Relaxed structures: TiSeTe

In TiSeTe, every Ti atom was replaced by W or Re. Each began in the structure of TiSeTe, and the atoms and the lattice relaxed within its symmetry.

WSeTe (P-6m2), held on the lattice of TiSeTe, relaxed in rev-vdW-DF2 (VASP):
{"group": "P-6m2", "cell": {"a": 3.582, "c": 13.171}, "sites": [["Se", "2g", 0, 0, 0.121], ["Te", "2i", "2/3", "1/3", 0.3632], ["W", "1b", 0, 0, 0.5], ["W", "1e", "2/3", "1/3", 0]]}
